Crystal record: Ca3MgIn4 (P4/mmm)

The starting structure is a calculated one from the Alexandria database (agm005967706).

Structure relaxed by r2SCAN in our DFT code. Relaxed separately: PBEsol (our DFT code), the machine-learned potential MACE-MPA-0 and r2SCAN+D3(BJ) (our DFT code).

Computing times, on virtual CPUs of a shared AMD EPYC server
Method | k-points | One run
r2SCAN (our DFT code) | 9×9×2 | 43 s on 1 CPU
r2SCAN (VASP) | 9×9×2 | not given
PBEsol (our DFT code) | 9×9×2 | 34 s on 1 CPU
r2SCAN+D3(BJ) (our DFT code) | 9×9×2 | 28 s on 1 CPU
HSE06 (our DFT code) | 9×9×2 | 56 s on 4 CPUs
HSEsol (our DFT code) | 9×9×2 | 54 s on 4 CPUs
MACE-MPA-0 | n/a | under 1 s on 1 CPU
One run is the wall time to compute the 8-atom cell from scratch, at fixed geometry with those k-points, plus any analysis of its bands, orbitals and charges, which differs between methods.

The density of states is a broadened average over interpolated bands, and can be 20% or more from the value at the Fermi level itself.

{"space_group": "P4/mmm (No. 123)", "abc_angstrom": [3.757, 3.757, 15.183], "angles": [90, 90, 90], "sites": [["Mg", "1b", 0, 0, 0.5], ["Ca", "1a", 0, 0, 0], ["Ca", "2g", 0, 0, 0.2594], ["In", "2h", 0.5, 0.5, 0.1247], ["In", "2h", 0.5, 0.5, 0.3951]]}

Property | Method and value
Formation energy (eV/atom) | r2SCAN gives −0.474, PBEsol gives −0.421, MACE-MPA-0 gives −0.382, r2SCAN+D3(BJ) gives −0.496
Volume per atom (Å³) | r2SCAN gives 26.79, PBEsol gives 26.00, MACE-MPA-0 gives 27.66, r2SCAN+D3(BJ) gives 26.15
Bulk modulus (GPa) | PBEsol gives 39, MACE-MPA-0 gives 32
Density of states at E_F (states/eV per atom) | r2SCAN gives 0.34, PBEsol gives 0.37, r2SCAN+D3(BJ) gives 0.33
Highest phonon at Γ (cm⁻¹) | PBEsol gives 188, MACE-MPA-0 gives 156

It has no band gap in r2SCAN. It has none in HSE06 or HSEsol either.

At 0 K, PBEsol finds no imaginary vibration at the zone centre, though MACE-MPA-0 finds it unstable, with imaginary vibration in a supercell of 32 atoms (down to 34i cm⁻¹).